Crystal record: Sn2BiSbSe5 (R3m)

Sn2BiSbSe5 was modelled from Sn2BiSbTe5 (R3m; itself made from Ge2Bi2Te5 by substitution) by replacing Te by Se.

Method
We optimised the atoms and lattice with plane-wave r2SCAN+rVV10 in our DFT code, keeping the symmetry. For comparison we relaxed it with rVV10 (our DFT code), vdW-DF-cx (VASP) and BEEF-vdW (VASP).

Computing times, on virtual CPUs of a shared AMD EPYC server
Method | k-points | One run
r2SCAN+rVV10 (our DFT code) | 9×9×9 | 3.6 min on 2 CPUs
rVV10 (our DFT code) | 9×9×9 | 3.3 min on 1 CPU
vdW-DF-cx (VASP) | 9×9×9 | not given
BEEF-vdW (VASP) | 9×9×9 | not given
LAK (VASP) | 9×9×9 | not given
HSE06 (our DFT code) | 9×9×9 | 4.3 min on 16 CPUs
One run is the wall time to compute the 9-atom cell from scratch, at fixed geometry with those k-points, plus any analysis of its bands, orbitals and charges, which differs between methods.

BEEF-vdW is a GGA with nonlocal correlation for dispersion forces, fitted with surface chemistry in mind. The density of states is a broadened average over interpolated bands, and can be 20% or more from the value at the Fermi level itself.

Structure
data_Sn2BiSbSe5
_symmetry_space_group_name_H-M 'R3m'
_symmetry_Int_Tables_number 160
_cell_length_a 4.099
_cell_length_b 4.099
_cell_length_c 52.573
_cell_angle_alpha 90
_cell_angle_beta 90
_cell_angle_gamma 120
loop_
_atom_site_label
_atom_site_fract_x
_atom_site_fract_y
_atom_site_fract_z
Sn1 0 0 0.0864
Sn2 0 0 0.4942
Sb1 0 0 0.3089
Se1 0 0 0.6058
Se2 0 0 0.7995
Se3 0 0 0.2056
Se4 0 0 0.0035
Se5 0 0 0.3924
Bi1 0 0 0.9036

Properties
Property | r2SCAN+rVV10 | rVV10 | vdW-DF-cx | BEEF-vdW
Formation energy (eV/atom) | −0.366 | −0.359 | −0.368 | −0.364
Volume per atom (Å³) | 28.33 | 29.70 | 27.59 | 30.98
Bulk modulus (GPa) | n/a | 34 | n/a | n/a
Density of states at E_F (states/eV per atom) | 0.09 | 0.10 | 0.13 | 0.10
Shear modulus (GPa) | n/a | 12 | n/a | n/a
Highest phonon at Γ (cm⁻¹) | 199 | 182 | n/a | n/a

It has no band gap in r2SCAN+rVV10.

Stability
At 0 K, r2SCAN+rVV10 finds no imaginary vibration at the zone centre.